Crystal record: InLi7O4 (Pmmm)

InLi7O4 was derived from InCu7O4 (P2/m; itself made from Cu2O by substitution) by replacing Cu by Li.

PBEsol: plane-wave DFT (Quantum ESPRESSO), gave the structure
SevenNet-l3i5: machine-learned potential, relaxed for itself

Computing times, on virtual CPUs of a shared server
Method | k-points | One run
PBEsol (Quantum ESPRESSO) | 8×6×5 | 86 s on 8 CPUs
TPSS (VASP) | 8×6×5 | not given
SevenNet-l3i5 | n/a | under 1 s on 1 CPU
One run is the wall time to compute the 12-atom cell from scratch, at fixed geometry with those k-points, plus any analysis of its bands, orbitals and charges, which differs between methods.

The cell's proportions changed by 58% as it relaxed. A machine-learned potential finds that this structure, once disturbed, distorts and gains at least 181 meV per atom. The density of states is a broadened average over interpolated bands, and can be 20% or more from the value at the Fermi level itself.

data_InLi7O4
_symmetry_space_group_name_H-M 'Pmmm'
_symmetry_Int_Tables_number 47
_cell_length_a 3.01
_cell_length_b 6.259
_cell_length_c 7.06
_cell_angle_alpha 90
_cell_angle_beta 90
_cell_angle_gamma 90
loop_
_atom_site_label
_atom_site_fract_x
_atom_site_fract_y
_atom_site_fract_z
O1 0 0.5 0.2154
O2 0.5 0 0.2455
Li1 0.5 0.5 0
Li2 0 0.2055 0.2475
Li3 0.5 0 0.5
Li4 0.5 0 0
In1 0.5 0.5 0.5

Property | Method and value
Formation energy (eV/atom) | PBEsol gives −1.440, SevenNet-l3i5 gives −1.426
Volume per atom (Å³) | PBEsol gives 11.09, SevenNet-l3i5 gives 11.49
Density of states within 0.4 eV of E_F (states/eV per atom) | PBEsol gives 0.23

It has no band gap in PBEsol.

At 0 K, SevenNet-l3i5 finds it unstable, with imaginary vibration at the zone centre (down to 122i cm⁻¹).